Crystal record: Ta2Co2Ag (P4/mbm)

Ta2Co2Ag was derived from Hf2Co2Au (P4/mbm) by replacing Au by Ag, then replacing Hf by Ta.

r2SCAN: meta-GGA DFT, gave the structure
HSE06: hybrid DFT, relaxed for itself
PBEsol: plane-wave DFT, relaxed for itself
PET-OMat-S: machine-learned potential, relaxed for itself

Computing times, on virtual CPUs of a shared AMD EPYC server
Method | k-points | One run
r2SCAN | 5×5×11 | 62 s on 1 CPU
PBEsol | 5×5×11 | 40 s on 1 CPU
r2SCAN+rVV10 | 5×5×11 | 40 s on 1 CPU
HSE06 | 5×5×10 | 80 s on 8 CPUs
PET-OMat-S | n/a | under 1 s on 1 CPU
PBEsol+DMFT (w2dynamics) | 12×6×6 | not given
One run is the wall time to compute the 10-atom cell from scratch, at fixed geometry with those k-points, plus any analysis of its bands, orbitals and charges, which differs between methods. DMFT's k-points and times are for primitive cells, which can have fewer atoms, and one run covers its bands and all the iterations of its loop.

The properties listed below are for a state with no moment on Co. HSE06 tends to make a metal's bands too wide and its moments too large, so a GGA is often nearer to measurement. The density of states is a broadened average over interpolated bands, and can be 20% or more from the value at the Fermi level itself.

Formation energy (eV/atom): r2SCAN gives 0.037, HSE06 gives 0.171, PBEsol gives −0.084, PET-OMat-S gives −0.067
Volume per atom (Å³): r2SCAN gives 14.57, HSE06 gives 14.51, PBEsol gives 14.35, PET-OMat-S gives 14.91
Bulk modulus (GPa): r2SCAN gives 209, HSE06 gives 214, PBEsol gives 215, PET-OMat-S gives 187
Density of states at E_F (states/eV per atom): r2SCAN gives 0.67, HSE06 gives 0.40, PBEsol gives 0.79
Shear modulus (GPa): r2SCAN gives 85, HSE06 gives 100, PBEsol gives 81, PET-OMat-S gives 71
Debye temperature from elasticity (K): r2SCAN gives 344, HSE06 gives 372, PBEsol gives 336, PET-OMat-S gives 316
Highest phonon at Γ (cm⁻¹): HSE06 gives 313, PET-OMat-S gives 286

It has no band gap in r2SCAN, and the states at the Fermi level are mainly Ta d and Co d. It has none in HSE06 either. Dynamical mean-field theory (PBEsol+DMFT in w2dynamics; U = 7.3 eV and J = 0.88 eV on Co d) describes the paramagnet at 600 K. Such results depend on U and J. The paramagnet is a Fermi liquid. It has a mass enhancement of 1.2 and no large unscreened d moment.

At 0 K, PBEsol finds no imaginary vibration at the zone centre. In r2SCAN it is unstable against its elements.

The crystal is tetragonal, P4/mbm (No. 127), with a = 7.081 Å, c = 2.907 Å. Its sites are Co 4h (0.130, 0.370, 1/2); Ta 4g (0.335, 0.165, 0); Ag 2b (0, 0, 1/2).